Hexagonal TaVCo6 from first principles

This crystal was derived from TaNbCo6 (P-6m2; itself made from TaCo3 by substitution) by replacing Nb by V.

The geometry is from r2SCAN (VASP, 500 eV cutoff) under symmetry constraints. Single-point runs followed with WC (Quantum ESPRESSO). Values from PBEsol (GPAW) and the machine-learned potential SevenNet-l3i5 follow a separate relaxation.

Computing times, on virtual CPUs of a shared Intel Xeon server
Method | k-points | One run
r2SCAN (VASP) | 8×8×9 | not given
r2SCAN (GPAW) | 8×8×9 | 2.9 min on 8 CPUs
PBEsol (GPAW) | 8×8×9 | 88 s on 6 CPUs
WC (Quantum ESPRESSO) | 8×8×9 | not given
rSCAN (GPAW) | 8×8×9 | 3.3 min on 6 CPUs
SevenNet-l3i5 | n/a | 1 s on 1 CPU
One run is the wall time to compute the 8-atom cell from scratch, at fixed geometry with those k-points, plus any analysis of its bands, orbitals and charges, which differs between methods.

The properties listed below are for a state with no moment on Co. The density of states is a broadened average over interpolated bands, and can be 20% or more from the value at the Fermi level itself.

The crystal is hexagonal (P-6m2). Its primitive cell in extended XYZ format, in Å:
8
Lattice="5.0384 0 0 -2.5192 4.3633 0 0 0 4.0515" pbc="T T T"
Co 0 1.425 2.026
Co 1.285 3.651 2.026
Co -1.285 3.651 2.026
Co 2.519 2.991 0
Co 1.189 0.686 0
Co 3.85 0.686 0
V 0 2.909 0
Ta 2.519 1.454 2.026

Property | r2SCAN | PBEsol | SevenNet-l3i5 | WC
Formation energy (eV/atom) | −0.014 | −0.219 | −0.223 | n/a
Volume per atom (Å³) | 11.13 | 11.10 | 11.50 | n/a
Bulk modulus (GPa) | n/a | n/a | 246 | n/a
Density of states at E_F (states/eV per atom) | 0.80 | 0.92 | n/a | 0.94

It has no band gap in r2SCAN, and the states at the Fermi level are mainly Co d.

At 0 K, SevenNet-l3i5 finds no imaginary vibration in a supercell of 64 atoms.